Relaxed structures: PuBr3

Sheets with different numbers of (010) layers were taken from layered PuBr3, stacked as in the bulk. Each sheet stands free in vacuum, and its atoms and in-plane lattice relaxed.

PuBr3 (Cmcm), spin-polarized, relaxed in optPBE-vdW (VASP):
{"group": "Cmcm", "cell": {"a": 4.051, "b": 13.136, "c": 9.251}, "sites": [["Br", "4c", 0, 0.4197, 0.75], ["Br", "8f", 0, 0.1475, 0.5678], ["Pu", "4c", 0, 0.2385, 0.25]]}

PuBr3 (Cmcm), spin-polarized, relaxed in r2SCAN+D3(BJ) (our DFT code):
{"group": "Cmcm", "cell": {"a": 4.057, "b": 12.71, "c": 9.168}, "sites": [["Br", "4c", 0, 0.4193, 0.75], ["Br", "8f", 0, 0.1447, 0.5657], ["Pu", "4c", 0, 0.2428, 0.25]]}

A sheet of PuBr3 (Cmcm), 1 layer, spin-polarized, relaxed in rVV10 (our DFT code):
8
Lattice="9.2253 0 0 0 4.0401 0 0 0 17.4763" pbc="T T F"
Br 6.919 2.02 6.459
Br 0.63 0 7.381
Br 3.983 0 7.381
Pu 6.919 0 8.548
Pu 2.306 2.02 8.928
Br 5.243 2.02 10.095
Br 8.595 2.02 10.095
Br 2.306 0 11.018

A sheet of PuBr3 (Cmcm), 1 layer, spin-polarized, relaxed in optPBE-vdW (VASP):
8
Lattice="9.2501 0 0 0 4.0237 0 0 0 17.4763" pbc="T T F"
Br 6.938 2.012 6.475
Br 0.637 0 7.39
Br 3.988 0 7.39
Pu 6.938 0 8.558
Pu 2.313 2.012 8.918
Br 5.262 2.012 10.087
Br 8.613 2.012 10.087
Br 2.313 0 11.001

A sheet of PuBr3 (Cmcm), 2 layers, spin-polarized, relaxed in rVV10 (our DFT code):
16
Lattice="9.2197 0 0 0 4.0543 0 0 0 23.874" pbc="T T F"
Br 6.915 2.027 6.461
Br 0.629 0 7.355
Br 3.981 0 7.355
Pu 6.915 0 8.547
Pu 2.305 2.027 8.889
Br 5.226 2.027 10.067
Br 8.603 2.027 10.067
Br 2.305 0 10.979
Br 6.915 0 12.895
Br 0.616 2.027 13.807
Br 3.994 2.027 13.807
Pu 6.915 2.027 14.984
Pu 2.305 0 15.327
Br 5.238 0 16.518
Br 8.591 0 16.518
Br 2.305 2.027 17.413

A sheet of PuBr3 (Cmcm), 2 layers, spin-polarized, relaxed in r2SCAN+D3(BJ) (our DFT code) (doubtful: the cells may be in different spin or electronic states, so their differences needn't come from the stated change):
16
Lattice="9.0974 0 0 0 4.0653 0 0 0 23.874" pbc="T T F"
Br 6.823 2.033 6.461
Br 0.62 0 7.397
Br 3.929 0 7.397
Pu 6.823 0 8.513
Pu 2.274 2.033 8.922
Br 5.157 2.033 10.022
Br 8.489 2.033 10.022
Br 2.274 0 10.974
Br 6.823 0 12.9
Br 0.609 2.033 13.852
Br 3.94 2.033 13.852
Pu 6.823 2.033 14.951
Pu 2.274 0 15.361
Br 5.168 0 16.477
Br 8.478 0 16.477
Br 2.274 2.033 17.412
